Relaxed structures: TiPtSi

In TiPtSi, one Pt atom in 8 was replaced by Ni, Ir or Au. All runs used one cell of 24 atoms, in which the atoms and the lattice relaxed.

Ni substituting for Pt in TiPtSi (F-43m), 1 in 8, relaxed in PBE (VASP):
{"group": "F-43m", "cell": {"a": 11.72}, "sites": [["Ni", "4d", 0.25, 0.25, 0.75], ["Pt", "4c", 0.25, 0.25, 0.25], ["Pt", "24f", 0, 0, 0.2497], ["Si", "16e", 0.1243, 0.1243, 0.1243], ["Si", "16e", 0.1278, 0.1278, 0.6278], ["Ti", "16e", 0.1252, 0.1252, 0.3748], ["Ti", "16e", 0.1295, 0.1295, 0.8705]]}

Ir substituting for Pt in TiPtSi (F-43m), 1 in 8, spin-polarized, relaxed in PBE (VASP):
{"group": "F-43m", "cell": {"a": 11.791}, "sites": [["Ir", "4d", 0.25, 0.25, 0.75], ["Pt", "4c", 0.25, 0.25, 0.25], ["Pt", "24f", 0, 0, 0.2507], ["Si", "16e", 0.1248, 0.1248, 0.1248], ["Si", "16e", 0.1267, 0.1267, 0.6267], ["Ti", "16e", 0.1249, 0.1249, 0.3751], ["Ti", "16e", 0.1258, 0.1258, 0.8742]]}

Au substituting for Pt in TiPtSi (F-43m), 1 in 8, relaxed in PBE (VASP):
{"group": "F-43m", "cell": {"a": 11.824}, "sites": [["Au", "4d", 0.25, 0.25, 0.75], ["Pt", "4c", 0.25, 0.25, 0.25], ["Pt", "24f", 0, 0, 0.2496], ["Si", "16e", 0.1225, 0.1225, 0.6225], ["Si", "16e", 0.1254, 0.1254, 0.1254], ["Ti", "16e", 0.1233, 0.1233, 0.8767], ["Ti", "16e", 0.1253, 0.1253, 0.3747]]}

Au substituting for Pt in TiPtSi (F-43m), 1 in 8, relaxed in r2SCAN (VASP):
{"group": "F-43m", "cell": {"a": 11.768}, "sites": [["Au", "4d", 0.25, 0.25, 0.75], ["Pt", "4c", 0.25, 0.25, 0.25], ["Pt", "24f", 0, 0, 0.2496], ["Si", "16e", 0.1226, 0.1226, 0.6226], ["Si", "16e", 0.1254, 0.1254, 0.1254], ["Ti", "16e", 0.1234, 0.1234, 0.8766], ["Ti", "16e", 0.1252, 0.1252, 0.3748]]}
